Crystal record: Ni3Cu3Si2 (Pmm2)

This crystal was derived from Ni3Cu3Sn2 (Pmm2; itself made from Cu3Sn by substitution) by replacing Sn by Si.

Method
VASP relaxed the cell in r2SCAN, with PBE PAW potentials (Si, Ni, Cu), a 500 eV cutoff, Gaussian smearing of 0.1 eV. A copy was also relaxed with PBEsol (VASP) and the machine-learned potential PET-OMat-S.

Computing times, on virtual CPUs of a shared Intel Xeon server
Method | k-points | One run
r2SCAN (VASP) | 8×7×8 | 2.8 min on 8 CPUs
PBEsol (VASP) | 8×7×8 | 2.2 min on 2 CPUs
r2SCAN+rVV10 (VASP) | 8×7×8 | 5 min on 6 CPUs
PET-OMat-S | n/a | under 1 s on 1 CPU
One run is the wall time to compute the 8-atom cell from scratch, at fixed geometry with those k-points, plus any analysis of its bands, orbitals and charges, which differs between methods.

The properties listed below are for a state with no moment on Ni. The density of states is a broadened average over interpolated bands, and can be 20% or more from the value at the Fermi level itself.

Structure
Orthorhombic, Pmm2 (No. 25), with a = 4.019 Å, b = 5.040 Å, c = 4.333 Å
Ni 2g (0, 0.251, 0.172), 1b (0, 1/2, 0.656)
Cu 1c (1/2, 0, 0.339), 2h (1/2, 0.251, 0.831)
Si 1d (1/2, 1/2, 0.318), 1a (0, 0, 0.682)

Properties
Property | r2SCAN | PBEsol | PET-OMat-S
Formation energy (eV/atom) | −0.236 | −0.307 | −0.241
Volume per atom (Å³) | 10.97 | 10.91 | 11.27
Bulk modulus (GPa) | n/a | n/a | 177
Density of states at E_F (states/eV per atom) | 0.47 | 0.50 | n/a

It has no band gap in r2SCAN, and the states at the Fermi level are mainly Ni d.

Stability
At 0 K, PET-OMat-S finds no imaginary vibration in a supercell of 64 atoms.